Relaxed structures: BaCaHf2O6

In BaCaHf2O6 at 3 GPa, every Hf atom was replaced by Ti, Ta or Ir. Each began in the structure of BaCaHf2O6, and the atoms and the lattice relaxed at 3 GPa within its symmetry.

BaCaHf2O6 (P4/mmm), at 3 GPa, relaxed in PBE (VASP):
{"group": "P4/mmm", "cell": {"a": 5.839, "c": 4.123}, "sites": [["Ba", "1b", 0, 0, 0.5], ["Ca", "1d", 0.5, 0.5, 0.5], ["Hf", "2f", 0, 0.5, 0], ["O", "2e", 0, 0.5, 0.5], ["O", "4j", 0.2549, 0.2549, 0]]}

BaCaTi2O6 (P4/mmm), at 3 GPa, relaxed in PBE (VASP):
{"group": "P4/mmm", "cell": {"a": 5.577, "c": 3.927}, "sites": [["Ba", "1b", 0, 0, 0.5], ["Ca", "1d", 0.5, 0.5, 0.5], ["O", "2e", 0, 0.5, 0.5], ["O", "4j", 0.2565, 0.2565, 0], ["Ti", "2f", 0, 0.5, 0]]}

BaCaTa2O6 (P4/mmm), at 3 GPa, relaxed in PBE (VASP):
{"group": "P4/mmm", "cell": {"a": 5.744, "c": 4.044}, "sites": [["Ba", "1b", 0, 0, 0.5], ["Ca", "1d", 0.5, 0.5, 0.5], ["O", "2e", 0, 0.5, 0.5], ["O", "4j", 0.2563, 0.2563, 0], ["Ta", "2f", 0, 0.5, 0]]}

BaCaIr2O6 (P4/mmm), at 3 GPa, relaxed in PBE (VASP):
{"group": "P4/mmm", "cell": {"a": 5.739, "c": 3.858}, "sites": [["Ba", "1b", 0, 0, 0.5], ["Ca", "1d", 0.5, 0.5, 0.5], ["Ir", "2f", 0, 0.5, 0], ["O", "2e", 0, 0.5, 0.5], ["O", "4j", 0.2812, 0.2812, 0]]}
